Relaxed structures: In2MnZr2Se6

Films of In2MnZr2Se6 were cut with (010) or (110) faces. Each has the bulk's composition, and bare surfaces. Indices refer to the conventional cell of the ordered crystal (C2/m). The in-plane lattice was held at the bulk's, and all atoms relaxed.

In2MnZr2Se6 (C2/m), spin-polarized, relaxed in PBEsol (VASP):
{"group": "C2/m", "cell": {"a": 6.522, "b": 11.315, "c": 7.826, "beta": 106.49}, "sites": [["In", "4h", 0, 0.1691, 0.5], ["Mn", "2a", 0, 0, 0], ["Se", "4i", 0.2425, 0.5, 0.2059], ["Se", "8j", 0.2374, 0.1659, 0.209], ["Zr", "4g", 0, 0.3327, 0]]}

The (010) surface of In2MnZr2Se6 (C2/m), 11.3 Å film, spin-polarized, relaxed in r2SCAN (VASP):
22
Lattice="7.97 0.025 0 -1.8739 6.4161 0 0 0 22.4674" pbc="T T F"
Se 6.126 1.391 5.587
Se -0.03 5.05 5.587
In 3.048 3.221 6.235
Zr 0 0 6.646
Mn -0.937 3.208 7.058
Se 0.966 1.732 8.256
Se 5.13 4.709 8.256
In 3.048 3.221 10.251
Zr 0 0 10.41
Se 5.808 1.597 10.404
Se 0.288 4.844 10.404
Se 1.225 1.636 12.063
Zr -0.937 3.208 12.058
Se 4.871 4.805 12.063
In 3.985 0.013 12.216
Se 6.067 1.501 14.212
Se 0.029 4.94 14.212
Mn 0 0 15.409
Zr -0.937 3.208 15.822
In 3.985 0.013 16.233
Se 0.907 1.842 16.88
Se 5.189 4.599 16.88

The (010) surface of In2MnZr2Se6 (C2/m), 11.3 Å film, spin-polarized, relaxed in PBEsol (VASP):
22
Lattice="7.826 0.0054 0 -1.8554 6.2528 0 0 0 22.4674" pbc="T T F"
Se 5.963 1.364 5.701
Se 0.007 4.895 5.701
In 2.985 3.129 6.315
Zr 0 0 6.736
Mn -0.928 3.126 7.155
Se 0.941 1.738 8.333
Se 5.03 4.52 8.333
In 2.985 3.129 10.278
Zr 0 0 10.421
Se 5.656 1.538 10.383
Se 0.314 4.72 10.383
Zr -0.928 3.126 12.046
Se 1.242 1.594 12.084
Se 4.729 4.664 12.084
In 3.913 0.003 12.189
Se 5.958 1.393 14.134
Se 0.013 4.865 14.134
Mn 0 0 15.313
Zr -0.928 3.126 15.732
In 3.913 0.003 16.152
Se 0.935 1.768 16.766
Se 5.036 4.49 16.766

The (110) surface of In2MnZr2Se6 (C2/m), 10.9 Å film, spin-polarized, relaxed in r2SCAN (VASP):
22
Lattice="7.97 0.0121 0 -0.937 6.6248 0 0 0 22.8583" pbc="T T F"
Se 5.454 4.372 6.073
Se 0.38 2.035 6.877
In 2.816 4.811 7.132
Zr 6.207 6.48 7.289
Se 4.981 0.707 8.293
Mn 6.344 3.153 8.265
Se -0.536 5.508 9.283
In 1.933 1.501 9.36
Se 4.105 3.967 9.955
Zr 5.128 6.346 10.723
Se 7.292 2.084 10.949
Se 3.917 0.605 11.91
Zr 5.144 2.967 12.135
Se 6.167 5.346 12.903
In 1.307 1.175 13.498
Se 2.838 3.794 13.575
Se 6.228 1.982 14.565
Mn 3.928 6.161 14.593
Zr 4.066 2.834 15.57
In -0.514 4.491 15.726
Se 2.859 0.641 15.981
Se 4.818 4.941 16.785

The (110) surface of In2MnZr2Se6 (C2/m), 10.9 Å film, spin-polarized, relaxed in PBEsol (VASP):
22
Lattice="7.826 0.0026 0 -0.9277 6.4639 0 0 0 22.8583" pbc="T T F"
Se 5.31 4.244 6.179
Se 0.38 2.089 7.025
In 2.686 4.676 7.28
Zr 6.077 6.346 7.379
Mn 6.183 3.099 8.338
Se 4.846 0.727 8.366
Se -0.508 5.352 9.34
In 1.936 1.449 9.445
Se 4.004 3.822 9.938
Zr 5.016 6.189 10.724
Se 7.223 2.041 10.983
Se 3.781 0.57 11.875
Zr 5.06 2.886 12.134
Se 6.072 5.252 12.92
In 1.241 1.159 13.413
Se 2.758 3.72 13.519
Se 6.158 1.883 14.492
Mn 3.893 5.976 14.52
Zr 3.999 2.728 15.48
In -0.436 4.396 15.578
Se 2.797 0.519 15.834
Se 4.766 4.83 16.679
